Relaxed structures: Lu2TaNbO8

One point defect at a time was put into Lu2TaNbO8: O vacancy (site 1 of 4); Ta-on-Lu antisite (site 1 of 2); Cu interstitial. The perfect cell has 24 atoms. Its lattice was held, and the atoms relaxed.

A neutral O vacancy (site 1 of 4) in Lu2TaNbO8 (P2), 24-atom cell, relaxed in PBE (VASP):
23
Lattice="4.5666 0 5.2389 -5.0987 5.4871 0.0138 -5.0987 -5.4871 0.0138" pbc="T T T"
Ta -7.659 1.669 0.025
Lu -5.109 4.221 0.023
Lu -5.058 -1.244 0.074
O -1.294 0.517 0.747
O -6.433 0.467 0.814
O -3.895 -3.086 1.295
O -6.623 -2.356 1.3
O -3.903 2.407 1.292
O -1.485 -2.416 1.373
O 1.074 -0.451 1.824
O -4.041 -0.467 1.901
Lu -5.351 1.263 2.633
Lu -0.259 1.278 2.611
Nb -2.839 3.828 2.623
Nb -2.791 -1.686 2.664
O -6.726 -0.472 3.433
O -1.557 -0.549 3.444
O 0.919 -2.405 3.909
O -1.778 2.359 3.943
O -4.14 -2.384 3.963
O 0.833 0.464 4.425
O -4.283 0.447 4.468
Ta 2.007 1.712 5.213

A neutral Cu interstitial in Lu2TaNbO8 (P2), 24-atom cell, spin-polarized, relaxed in PBE (VASP):
25
Lattice="4.5666 0 5.2389 -5.0987 5.4871 0.0138 -5.0987 -5.4871 0.0138" pbc="T T T"
O -6.518 0.453 0.737
O -1.252 0.504 0.761
O -3.858 -3.146 1.297
O -1.438 -2.404 1.288
O -6.619 -2.316 1.285
O -3.828 2.26 1.422
O -4.212 -0.558 1.841
O -4.022 4.996 1.77
Lu -5.556 1.275 2.545
Nb -2.821 -1.724 2.59
Cu -2.871 0.863 2.572
Nb -2.806 3.87 2.61
Lu -0.127 1.287 2.658
O -1.51 -0.407 3.343
O -6.743 -0.402 3.437
O -1.687 -3.053 3.961
O -4.112 -2.382 4.006
O 1.044 -2.262 3.979
O -1.664 2.44 3.955
O -4.305 0.536 4.364
O 0.875 0.484 4.468
Lu -0.562 -1.225 5.189
Ta 2.08 1.732 5.231
Ta -3.095 1.751 5.206
Lu -0.549 4.264 5.186
